Computed properties of TaVIr2O8 (Immm)

This crystal was derived from RuIrO4 (Cmmm) by replacing 50% of the Ru by V in an ordered pattern, then replacing Ru by Ta.

Our DFT code relaxed the cell in r2SCAN, with our DFT code's soft PAW datasets, plane waves to 500 eV, Gaussian smearing of 0.1 eV. A copy was also relaxed with the hybrid HSE06 (our DFT code).

Computing times, on virtual CPUs of a shared AMD EPYC server
Method | k-points | One run
r2SCAN (our DFT code) | 7×7×7 | 2.3 min on 1 CPU
TM (VASP) | 7×7×7 | not given
SCAN (VASP) | 7×7×7 | not given
HSE06 (our DFT code) | 7×7×7 | 79 s on 12 CPUs
One run is the wall time to compute the 12-atom cell from scratch, at fixed geometry with those k-points, plus any analysis of its bands, orbitals and charges, which differs between methods.

r2SCAN tends to overstate a metal's moments. HSE06 tends to make a metal's bands too wide and its moments too large, so a GGA is often nearer to measurement. Bulk TaVIr2O8 was computed with parallel spins. At its relaxed geometry under PBEsol, the lower of two antiparallel starts ends within 15 meV per magnetic atom, so the true order is left open. That test may not hold for r2SCAN, which finds much larger moments.

Property | Method and value
Formation energy (eV/atom) | r2SCAN gives −1.911, HSE06 gives −1.801
Spin moment per atom (μB) | r2SCAN gives 0.05, HSE06 gives 0.00
Volume per atom (Å³) | r2SCAN gives 10.80, HSE06 gives 10.69

It has no band gap in r2SCAN, and the states at the Fermi level are mainly Ir d and O p. It has none in HSE06 either. The hybrid HSE06 in the program VASP has no result, as it failed a test of convergence. PBEsol+DMFT in the program w2dynamics has no result, as its moments came out too far above those with which the cell was relaxed.

At 0 K, r2SCAN finds no imaginary vibration at the zone centre.

The crystal is orthorhombic (Immm). Its primitive cell in POSCAR format:
TaVIr2O8
1.0
-3.2507 3.223 -3.0924
3.2507 -3.223 -3.0924
-3.2507 -3.223 -3.0924
O V Ta Ir
8 1 1 2
Direct
0.749 0.9422 0.8068
0.251 0.4442 0.8068
0.749 0.5558 0.1932
0.251 0.0578 0.1932
0.8068 0.5 0.6932
0.2989 0 0.7011
0.1932 0.5 0.3068
0.7011 0 0.2989
0 0 0
0.5 0.5 0
0.7481 0.2481 0.5
0.2519 0.7519 0.5